Relaxed structures: Mg4GaSn5

In Mg4GaSn5, every Sn atom was replaced by In or Pb. Each began in the structure of Mg4GaSn5, and the atoms and the lattice relaxed within its symmetry.

Mg4GaIn5 (P4/mmm), relaxed in PBEsol (VASP):
{"group": "P4/mmm", "cell": {"a": 3.213, "c": 21.562}, "sites": [["Ga", "1a", 0, 0, 0], ["In", "1d", 0.5, 0.5, 0.5], ["In", "2h", 0.5, 0.5, 0.0955], ["In", "2h", 0.5, 0.5, 0.2971], ["Mg", "2g", 0, 0, 0.1964], ["Mg", "2g", 0, 0, 0.3984]]}

Mg4GaPb5 (P4/mmm), relaxed in PBEsol (VASP):
{"group": "P4/mmm", "cell": {"a": 3.469, "c": 20.876}, "sites": [["Ga", "1a", 0, 0, 0], ["Mg", "2g", 0, 0, 0.1992], ["Mg", "2g", 0, 0, 0.3998], ["Pb", "1d", 0.5, 0.5, 0.5], ["Pb", "2h", 0.5, 0.5, 0.0982], ["Pb", "2h", 0.5, 0.5, 0.2988]]}

Mg4GaPb5 (P4/mmm), held on the lattice of Mg4GaSn5, relaxed in r2SCAN (VASP):
{"group": "P4/mmm", "cell": {"a": 3.332, "c": 21.036}, "sites": [["Ga", "1a", 0, 0, 0], ["Mg", "2g", 0, 0, 0.2016], ["Mg", "2g", 0, 0, 0.4001], ["Pb", "1d", 0.5, 0.5, 0.5], ["Pb", "2h", 0.5, 0.5, 0.1015], ["Pb", "2h", 0.5, 0.5, 0.3005]]}

Mg4GaPb5 (P4/mmm), held on the lattice of Mg4GaSn5, relaxed in PBEsol (VASP):
{"group": "P4/mmm", "cell": {"a": 3.337, "c": 20.722}, "sites": [["Ga", "1a", 0, 0, 0], ["Mg", "2g", 0, 0, 0.2003], ["Mg", "2g", 0, 0, 0.3998], ["Pb", "1d", 0.5, 0.5, 0.5], ["Pb", "2h", 0.5, 0.5, 0.0996], ["Pb", "2h", 0.5, 0.5, 0.2995]]}
